Relaxed structures: Hf2S3Se

One point defect at a time was put into Hf2S3Se: S vacancy (site 2 of 3); Se vacancy. The perfect cell has 24 atoms. Its lattice was held, and the atoms relaxed.

A neutral S vacancy (site 2 of 3) in Hf2S3Se (P3m1), 24-atom cell, spin-polarized, relaxed in PBE+D3(BJ) (GPAW):
{"group": "P3m1", "cell": {"a": 7.265, "c": 11.66}, "sites": [["Hf", "1c", "2/3", "1/3", 0.5049], ["Hf", "1c", "2/3", "1/3", 0.9901], ["Hf", "3d", 0.1667, 0.3334, 0.502], ["Hf", "3d", 0.1705, 0.3409, 0.9932], ["S", "1a", 0, 0, 0.3776], ["S", "1b", "1/3", "2/3", 0.6257], ["S", "3d", 0.0027, 0.5013, 0.8681], ["S", "3d", 0.3312, 0.1656, 0.6275], ["S", "3d", 0.5009, 0.0019, 0.3784], ["Se", "1b", "1/3", "2/3", 0.135], ["Se", "3d", 0.3307, 0.1654, 0.1299]]}

A neutral Se vacancy in Hf2S3Se (P3m1), 24-atom cell, spin-polarized, relaxed in PBE+D3(BJ) (GPAW):
{"group": "P3m1", "cell": {"a": 7.265, "c": 11.66}, "sites": [["Hf", "1b", "1/3", "2/3", 0.5008], ["Hf", "1b", "1/3", "2/3", 0.9933], ["Hf", "3d", 0.3332, 0.1666, 0.5026], ["Hf", "3d", 0.3385, 0.1692, 0.9894], ["S", "1a", 0, 0, 0.6269], ["S", "1c", "2/3", "1/3", 0.3786], ["S", "1c", "2/3", "1/3", 0.8674], ["S", "3d", 0.0012, 0.5006, 0.6261], ["S", "3d", 0.1659, 0.3318, 0.8714], ["S", "3d", 0.166, 0.3319, 0.3774], ["Se", "3d", 0.5016, 0.0032, 0.1334]]}
